Relaxed structures: InBN2

Biaxial strain was applied to InBN2 in the (001) plane. Positive strain is tensile. Indices refer to the conventional cell of the ordered crystal (P-4m2). The atoms and the rest of the lattice relaxed, so that the only stress is the imposed one.

InBN2 (P-4m2), relaxed in PBEsol (VASP):
{"group": "P-4m2", "cell": {"a": 2.919, "c": 4.653}, "sites": [["B", "1c", 0.5, 0.5, 0.5], ["In", "1a", 0, 0, 0], ["N", "2g", 0, 0.5, 0.6718]]}

InBN2 (P-4m2), relaxed in PBE+D3 (Quantum ESPRESSO):
{"group": "P-4m2", "cell": {"a": 2.928, "c": 4.677}, "sites": [["B", "1c", 0.5, 0.5, 0.5], ["In", "1a", 0, 0, 0], ["N", "2g", 0, 0.5, 0.6721]]}

InBN2 (P-4m2), -1% biaxial strain in the (001) plane, relaxed in PBEsol (VASP):
{"group": "P-4m2", "cell": {"a": 2.89, "c": 4.687}, "sites": [["B", "1c", 0.5, 0.5, 0.5], ["In", "1a", 0, 0, 0], ["N", "2g", 0, 0.5, 0.6717]]}

InBN2 (P-4m2), -1% biaxial strain in the (001) plane, relaxed in PBE+D3 (Quantum ESPRESSO):
{"group": "P-4m2", "cell": {"a": 2.898, "c": 4.709}, "sites": [["B", "1c", 0.5, 0.5, 0.5], ["In", "1a", 0, 0, 0], ["N", "2g", 0, 0.5, 0.6719]]}

InBN2 (P-4m2), -1% biaxial strain in the (001) plane, relaxed in r2SCAN (VASP):
{"group": "P-4m2", "cell": {"a": 2.905, "c": 4.693}, "sites": [["B", "1c", 0.5, 0.5, 0.5], ["In", "1a", 0, 0, 0], ["N", "2g", 0, 0.5, 0.6731]]}

InBN2 (P-4m2), -2% biaxial strain in the (001) plane, relaxed in PBEsol (VASP):
{"group": "P-4m2", "cell": {"a": 2.86, "c": 4.719}, "sites": [["B", "1c", 0.5, 0.5, 0.5], ["In", "1a", 0, 0, 0], ["N", "2g", 0, 0.5, 0.6715]]}

InBN2 (P-4m2), -2% biaxial strain in the (001) plane, relaxed in PBE+D3 (Quantum ESPRESSO):
{"group": "P-4m2", "cell": {"a": 2.869, "c": 4.74}, "sites": [["B", "1c", 0.5, 0.5, 0.5], ["In", "1a", 0, 0, 0], ["N", "2g", 0, 0.5, 0.6716]]}

InBN2 (P-4m2), -2% biaxial strain in the (001) plane, relaxed in r2SCAN (VASP):
{"group": "P-4m2", "cell": {"a": 2.875, "c": 4.724}, "sites": [["B", "1c", 0.5, 0.5, 0.5], ["In", "1a", 0, 0, 0], ["N", "2g", 0, 0.5, 0.6729]]}

InBN2 (P-4m2), -3% biaxial strain in the (001) plane, relaxed in PBEsol (VASP):
{"group": "P-4m2", "cell": {"a": 2.831, "c": 4.751}, "sites": [["B", "1c", 0.5, 0.5, 0.5], ["In", "1a", 0, 0, 0], ["N", "2g", 0, 0.5, 0.6714]]}

InBN2 (P-4m2), -3% biaxial strain in the (001) plane, relaxed in PBE+D3 (Quantum ESPRESSO):
{"group": "P-4m2", "cell": {"a": 2.84, "c": 4.77}, "sites": [["B", "1c", 0.5, 0.5, 0.5], ["In", "1a", 0, 0, 0], ["N", "2g", 0, 0.5, 0.6714]]}

InBN2 (P-4m2), -3% biaxial strain in the (001) plane, relaxed in r2SCAN (VASP):
{"group": "P-4m2", "cell": {"a": 2.846, "c": 4.756}, "sites": [["B", "1c", 0.5, 0.5, 0.5], ["In", "1a", 0, 0, 0], ["N", "2g", 0, 0.5, 0.6727]]}

InBN2 (P-4m2), -3% biaxial strain in the (001) plane, other dimensions held, relaxed in PBEsol (VASP):
{"group": "P-4m2", "cell": {"a": 2.831, "c": 4.653}, "sites": [["B", "1c", 0.5, 0.5, 0.5], ["In", "1a", 0, 0, 0], ["N", "2g", 0, 0.5, 0.671]]}

InBN2 (P-4m2), -3% biaxial strain in the (001) plane, other dimensions held, relaxed in PBE+D3 (Quantum ESPRESSO):
{"group": "P-4m2", "cell": {"a": 2.84, "c": 4.677}, "sites": [["B", "1c", 0.5, 0.5, 0.5], ["In", "1a", 0, 0, 0], ["N", "2g", 0, 0.5, 0.6711]]}

InBN2 (P-4m2), -3% biaxial strain in the (001) plane, other dimensions held, relaxed in r2SCAN (VASP):
{"group": "P-4m2", "cell": {"a": 2.846, "c": 4.66}, "sites": [["B", "1c", 0.5, 0.5, 0.5], ["In", "1a", 0, 0, 0], ["N", "2g", 0, 0.5, 0.6722]]}
